Computed properties of HfCoRuSi2 (Cmme)

HfCoRuSi2 was built from HfCoNiSi2 (Cmme; itself made from HfNi2Si2 by substitution) by replacing Ni by Ru.

How was it computed?
The geometry is from r2SCAN (VASP, 450 eV cutoff) under symmetry constraints. Values from PBEsol (VASP) and the machine-learned potential PET-OMat-S follow a separate relaxation.

Computing times, on virtual CPUs of a shared Intel Xeon server
Method | k-points | One run
r2SCAN (VASP) | 7×7×6 | 3.7 min on 6 CPUs
PBEsol (VASP) | 7×7×6 | 2.2 min on 2 CPUs
SCAN (VASP) | 7×7×6 | 9.8 min on 2 CPUs
PET-OMat-S | n/a | under 1 s on 1 CPU
One run is the wall time to compute the 10-atom cell from scratch, at fixed geometry with those k-points, plus any analysis of its bands, orbitals and charges, which differs between methods.

The properties listed below are for a state with no moment on Co. The density of states is a broadened average over interpolated bands, and can be 20% or more from the value at the Fermi level itself.

Where are the atoms?
The crystal is orthorhombic (Cmme). Its primitive cell in extended XYZ format, in Å:
10
Lattice="2.7687 -4.7133 0 2.7687 4.7133 0 0 0 5.4527" pbc="T T T"
Si 2.769 3.519 4.015
Si 2.769 1.194 4.015
Si 2.769 -1.194 1.438
Si 2.769 -3.519 1.438
Co 1.384 0 2.726
Co 4.153 0 2.726
Ru 4.153 0 0
Ru 1.384 0 0
Hf 2.769 -2.357 4.137
Hf 2.769 2.357 1.315

What does the calculation predict?
Property | Method and value
Formation energy (eV/atom) | r2SCAN gives −0.713, PBEsol gives −0.773, PET-OMat-S gives −0.715
Volume per atom (Å³) | r2SCAN gives 14.23, PBEsol gives 14.10, PET-OMat-S gives 14.50
Bulk modulus (GPa) | PET-OMat-S gives 186
Density of states at E_F (states/eV per atom) | r2SCAN gives 0.55, PBEsol gives 0.63

It has no band gap in r2SCAN, and the states at the Fermi level are mainly Co d, Ru d and Hf d.

What is known of its stability?
At 0 K, PET-OMat-S finds no imaginary vibration in a supercell of 80 atoms.